Relaxed structures: Ca3PtGa3Sn2

In Ca3PtGa3Sn2, one Sn atom in 6 was replaced by Zn, In or Bi. All runs used one cell of 27 atoms, in which the atoms and the lattice relaxed.

Ca3PtGa3Sn2 (P31m), relaxed in r2SCAN:
{"group": "P31m", "cell": {"a": 7.245, "c": 4.452}, "sites": [["Ca", "3c", 0, 0.595, 0.0002], ["Ga", "3c", 0, 0.2224, 0.4998], ["Pt", "1a", 0, 0, 0.9996], ["Sn", "2b", "1/3", "2/3", 0.5002]]}

Ca3PtGa3Sn2 (P31m), relaxed in HSE06:
{"group": "P31m", "cell": {"a": 7.251, "c": 4.468}, "sites": [["Ca", "3c", 0, 0.4069, 0.9999], ["Ga", "3c", 0, 0.7773, 0.5001], ["Pt", "1a", 0, 0, 0.0003], ["Sn", "2b", "1/3", "2/3", 0.4999]]}

Ca3PtGa3Sn2 (P31m), relaxed in HISS:
{"group": "P31m", "cell": {"a": 7.218, "c": 4.464}, "sites": [["Ca", "3c", 0, 0.5921, 0.0001], ["Ga", "3c", 0, 0.2221, 0.4999], ["Pt", "1a", 0, 0, 0.9998], ["Sn", "2b", "1/3", "2/3", 0.5001]]}

Zn substituting for Sn in Ca3PtGa3Sn2 (P31m), 1 in 6, relaxed in r2SCAN:
{"group": "R3", "cell": {"a": 12.575, "c": 13.14}, "sites": [["Ca", "9b", 0.1961, 0.7298, 0.9947], ["Ca", "9b", 0.1971, 0.7308, 0.6721], ["Ca", "9b", 0.1975, 0.1329, 0.6662], ["Ga", "9b", 0.0688, 0.2591, 0.5002], ["Ga", "9b", 0.0725, 0.2512, 0.1664], ["Ga", "9b", 0.0747, 0.4829, 0.5003], ["Pt", "9b", 0.0007, 0.3348, 0.6668], ["Sn", "3a", 0, 0, 0.4933], ["Sn", "3a", 0, 0, 0.8394], ["Sn", "9b", 0.0016, 0.6621, 0.1666], ["Zn", "3a", 0, 0, 0.1672]]}

Zn substituting for Sn in Ca3PtGa3Sn2 (P31m), 1 in 6, relaxed in PBEsol:
{"group": "R3", "cell": {"a": 12.475, "c": 13.015}, "sites": [["Ca", "9b", 0.1963, 0.7288, 0.9944], ["Ca", "9b", 0.1971, 0.7297, 0.6723], ["Ca", "9b", 0.1971, 0.1332, 0.6665], ["Ga", "9b", 0.0693, 0.2584, 0.5002], ["Ga", "9b", 0.0727, 0.2507, 0.1665], ["Ga", "9b", 0.0748, 0.4835, 0.5001], ["Pt", "9b", 0.0005, 0.3348, 0.6668], ["Sn", "3a", 0, 0, 0.4939], ["Sn", "3a", 0, 0, 0.8391], ["Sn", "9b", 0.0019, 0.6622, 0.1667], ["Zn", "3a", 0, 0, 0.1669]]}

Zn substituting for Sn in Ca3PtGa3Sn2 (P31m), 1 in 6, relaxed in HSE06:
{"group": "R3", "cell": {"a": 12.625, "c": 13.159}, "sites": [["Ca", "9b", 0.1952, 0.7298, 0.995], ["Ca", "9b", 0.1963, 0.7309, 0.6718], ["Ca", "9b", 0.1969, 0.1331, 0.6663], ["Ga", "9b", 0.0693, 0.2587, 0.5003], ["Ga", "9b", 0.0732, 0.2537, 0.1662], ["Ga", "9b", 0.0747, 0.2581, 0.8337], ["Pt", "9b", 0.0004, 0.3326, 0.0002], ["Sn", "3a", 0, 0, 0.4922], ["Sn", "3a", 0, 0, 0.8404], ["Sn", "9b", 0.0015, 0.662, 0.1666], ["Zn", "3a", 0, 0, 0.1673]]}

In substituting for Sn in Ca3PtGa3Sn2 (P31m), 1 in 6, relaxed in r2SCAN:
{"group": "R3", "cell": {"a": 12.594, "c": 13.288}, "sites": [["Ca", "9b", 0.1969, 0.7317, 0.3334], ["Ca", "9b", 0.1971, 0.7315, 0], ["Ca", "9b", 0.1983, 0.73, 0.6665], ["Ga", "9b", 0.0712, 0.2591, 0.8333], ["Ga", "9b", 0.0733, 0.2562, 0.5002], ["Ga", "9b", 0.0741, 0.4821, 0.8331], ["In", "3a", 0, 0, 0.5004], ["Pt", "9b", 0.0003, 0.3328, 0.0001], ["Sn", "3a", 0, 0, 0.1687], ["Sn", "3a", 0, 0, 0.8311], ["Sn", "9b", 0.0004, 0.6659, 0.5]]}

In substituting for Sn in Ca3PtGa3Sn2 (P31m), 1 in 6, relaxed in PBEsol:
{"group": "R3", "cell": {"a": 12.493, "c": 13.158}, "sites": [["Ca", "9b", 0.1965, 0.7308, 0.9998], ["Ca", "9b", 0.1967, 0.7306, 0.6669], ["Ca", "9b", 0.1979, 0.1353, 0.6666], ["Ga", "9b", 0.072, 0.2586, 0.4999], ["Ga", "9b", 0.0735, 0.2562, 0.1667], ["Ga", "9b", 0.0745, 0.4827, 0.4999], ["In", "3a", 0, 0, 0.167], ["Pt", "9b", 0.0003, 0.3329, 0.6667], ["Sn", "3a", 0, 0, 0.4977], ["Sn", "3a", 0, 0, 0.8355], ["Sn", "9b", 0.0006, 0.6659, 0.1667]]}

In substituting for Sn in Ca3PtGa3Sn2 (P31m), 1 in 6, relaxed in HSE06:
{"group": "R3", "cell": {"a": 12.62, "c": 13.322}, "sites": [["Ca", "9b", 0.1959, 0.7309, 0.3335], ["Ca", "9b", 0.1962, 0.7307, 0], ["Ca", "9b", 0.1978, 0.729, 0.6665], ["Ga", "9b", 0.0713, 0.259, 0.8333], ["Ga", "9b", 0.0735, 0.2564, 0.5001], ["Ga", "9b", 0.0745, 0.4824, 0.8332], ["In", "3a", 0, 0, 0.5005], ["Pt", "9b", 0.0004, 0.3341, 0.6667], ["Sn", "3a", 0, 0, 0.1691], ["Sn", "3a", 0, 0, 0.8307], ["Sn", "9b", 0.0003, 0.6657, 0.5]]}

Bi substituting for Sn in Ca3PtGa3Sn2 (P31m), 1 in 6, relaxed in r2SCAN:
{"group": "R3", "cell": {"a": 12.635, "c": 13.315}, "sites": [["Bi", "3a", 0, 0, 0.4997], ["Ca", "9b", 0.1976, 0.1344, 0.0003], ["Ca", "9b", 0.1981, 0.732, 0.9998], ["Ca", "9b", 0.1984, 0.7319, 0.333], ["Ga", "9b", 0.0619, 0.4717, 0.167], ["Ga", "9b", 0.0727, 0.2582, 0.1664], ["Ga", "9b", 0.0745, 0.4873, 0.5], ["Pt", "9b", 0.0008, 0.3339, 0.6668], ["Sn", "3a", 0, 0, 0.1679], ["Sn", "3a", 0, 0, 0.8322], ["Sn", "9b", 0.0001, 0.6665, 0.1666]]}

Bi substituting for Sn in Ca3PtGa3Sn2 (P31m), 1 in 6, relaxed in PBEsol:
{"group": "R3", "cell": {"a": 12.525, "c": 13.2}, "sites": [["Bi", "3a", 0, 0, 0.4998], ["Ca", "9b", 0.1973, 0.135, 0.0002], ["Ca", "9b", 0.1978, 0.7313, 0.9995], ["Ca", "9b", 0.1978, 0.7311, 0.3336], ["Ga", "9b", 0.0634, 0.474, 0.1671], ["Ga", "9b", 0.0732, 0.2581, 0.1665], ["Ga", "9b", 0.0744, 0.4869, 0.5], ["Pt", "9b", 0.0009, 0.3338, 0.6668], ["Sn", "3a", 0, 0, 0.1677], ["Sn", "3a", 0, 0, 0.8324], ["Sn", "9b", 0.0007, 0.6671, 0.1666]]}

Bi substituting for Sn in Ca3PtGa3Sn2 (P31m), 1 in 6, relaxed in HSE06:
{"group": "R3", "cell": {"a": 12.649, "c": 13.346}, "sites": [["Bi", "3a", 0, 0, 0.1664], ["Ca", "9b", 0.1971, 0.135, 0.667], ["Ca", "9b", 0.1975, 0.7308, 0.6665], ["Ca", "9b", 0.1977, 0.7306, 0.9997], ["Ga", "9b", 0.0625, 0.4727, 0.8338], ["Ga", "9b", 0.0729, 0.2583, 0.833], ["Ga", "9b", 0.0744, 0.4872, 0.1667], ["Pt", "9b", 0.0007, 0.3337, 0.3335], ["Sn", "3a", 0, 0, 0.4989], ["Sn", "3a", 0, 0, 0.8345], ["Sn", "9b", 0, 0.6669, 0.1666]]}

Bi substituting for Sn in Ca3PtGa3Sn2 (P31m), 1 in 6, relaxed in HISS:
{"group": "R3", "cell": {"a": 12.603, "c": 13.317}, "sites": [["Bi", "3a", 0, 0, 0.4997], ["Ca", "9b", 0.1968, 0.1352, 0.0004], ["Ca", "9b", 0.1972, 0.7302, 0], ["Ca", "9b", 0.1975, 0.73, 0.3329], ["Ga", "9b", 0.0616, 0.4717, 0.167], ["Ga", "9b", 0.0728, 0.2585, 0.1663], ["Ga", "9b", 0.0744, 0.4873, 0.5002], ["Pt", "9b", 0.0007, 0.3338, 0.6668], ["Sn", "3a", 0, 0, 0.1679], ["Sn", "3a", 0, 0, 0.8323], ["Sn", "9b", 0.0003, 0.6668, 0.4999]]}
